Relaxed structures: Mn10Ge3Si3

One point defect at a time was put into Mn10Ge3Si3: Ge-on-Si antisite; Mn vacancy (next to 3 Ge, 10 Mn and 2 Si). The perfect cell has 32 atoms. Its lattice was held, and the atoms relaxed.

Mn10Ge3Si3 (P-62m), spin-polarized, relaxed in r2SCAN:
{"group": "P-62m", "cell": {"a": 7.064, "c": 4.911}, "sites": [["Ge", "3f", 0, 0.6009, 0], ["Mn", "3f", 0, 0.2417, 0], ["Mn", "3g", 0, 0.7565, 0.5], ["Mn", "4h", "1/3", "2/3", 0.2548], ["Si", "3g", 0, 0.3961, 0.5]]}

Mn10Ge3Si3 (P-62m), spin-polarized, relaxed in PBEsol:
{"group": "P-62m", "cell": {"a": 6.904, "c": 4.792}, "sites": [["Ge", "3f", 0, 0.3967, 0], ["Mn", "3f", 0, 0.7551, 0], ["Mn", "3g", 0, 0.2451, 0.5], ["Mn", "4h", "1/3", "2/3", 0.2555], ["Si", "3g", 0, 0.6061, 0.5]]}

A neutral Ge-on-Si antisite in Mn10Ge3Si3 (P-62m), 32-atom cell, spin-polarized, relaxed in r2SCAN:
{"group": "Amm2", "cell": {"a": 9.823, "b": 12.235, "c": 7.064}, "sites": [["Ge", "2a", 0, 0, 0.3923], ["Ge", "4c", 0.2519, 0, 0.6018], ["Ge", "8f", 0.2506, 0.1992, 0.2001], ["Mn", "2a", 0, 0, 0.7607], ["Mn", "2b", 0.5, 0, 0.7579], ["Mn", "4c", 0.2563, 0, 0.2405], ["Mn", "4d", 0, 0.124, 0.117], ["Mn", "4e", 0.5, 0.1219, 0.1218], ["Mn", "8f", 0.1235, 0.1684, 0.5015], ["Mn", "8f", 0.25, 0.121, 0.8791], ["Mn", "8f", 0.3775, 0.1667, 0.5003], ["Si", "2b", 0.5, 0, 0.397], ["Si", "4d", 0, 0.1984, 0.8007], ["Si", "4e", 0.5, 0.1982, 0.8022]]}

A neutral Ge-on-Si antisite in Mn10Ge3Si3 (P-62m), 32-atom cell, spin-polarized, relaxed in PBEsol:
{"group": "Amm2", "cell": {"a": 9.584, "b": 11.957, "c": 6.904}, "sites": [["Ge", "2a", 0, 0, 0.3883], ["Ge", "4c", 0.2516, 0, 0.6041], ["Ge", "8f", 0.2506, 0.1981, 0.1989], ["Mn", "2a", 0, 0, 0.7583], ["Mn", "2b", 0.5, 0, 0.7596], ["Mn", "4c", 0.2594, 0, 0.2422], ["Mn", "4d", 0, 0.1252, 0.1162], ["Mn", "4e", 0.5, 0.1234, 0.1245], ["Mn", "8f", 0.1234, 0.1682, 0.5008], ["Mn", "8f", 0.2488, 0.1229, 0.8778], ["Mn", "8f", 0.378, 0.1667, 0.5009], ["Si", "2b", 0.5, 0, 0.3961], ["Si", "4d", 0, 0.1977, 0.8006], ["Si", "4e", 0.5, 0.1968, 0.8044]]}

A neutral Mn vacancy (next to 3 Ge, 10 Mn and 2 Si) in Mn10Ge3Si3 (P-62m), 32-atom cell, spin-polarized, relaxed in r2SCAN:
{"group": "Amm2", "cell": {"a": 9.823, "b": 12.235, "c": 7.064}, "sites": [["Ge", "2a", 0, 0, 0.5878], ["Ge", "2b", 0.5, 0, 0.601], ["Ge", "4d", 0, 0.1861, 0.2012], ["Ge", "4e", 0.5, 0.1992, 0.2004], ["Mn", "2b", 0.5, 0, 0.2419], ["Mn", "4c", 0.2488, 0, 0.7582], ["Mn", "4d", 0, 0.1219, 0.8711], ["Mn", "4e", 0.5, 0.1207, 0.879], ["Mn", "8f", 0.1269, 0.1689, 0.5023], ["Mn", "8f", 0.2519, 0.1208, 0.1214], ["Mn", "8f", 0.3728, 0.1672, 0.5011], ["Si", "4c", 0.2511, 0, 0.3974], ["Si", "8f", 0.2501, 0.1977, 0.8027]]}

A neutral Mn vacancy (next to 3 Ge, 10 Mn and 2 Si) in Mn10Ge3Si3 (P-62m), 32-atom cell, spin-polarized, relaxed in PBEsol:
{"group": "Amm2", "cell": {"a": 9.584, "b": 11.957, "c": 6.904}, "sites": [["Ge", "2a", 0, 0, 0.5952], ["Ge", "2b", 0.5, 0, 0.607], ["Ge", "4d", 0, 0.1678, 0.1943], ["Ge", "4e", 0.5, 0.1994, 0.2024], ["Mn", "2b", 0.5, 0, 0.2513], ["Mn", "4c", 0.2464, 0, 0.7542], ["Mn", "4d", 0, 0.138, 0.8549], ["Mn", "4e", 0.5, 0.1218, 0.8826], ["Mn", "8f", 0.1249, 0.1701, 0.5034], ["Mn", "8f", 0.2545, 0.1232, 0.1245], ["Mn", "8f", 0.3701, 0.1659, 0.5023], ["Si", "4c", 0.2429, 0, 0.3925], ["Si", "8f", 0.2473, 0.1971, 0.8048]]}
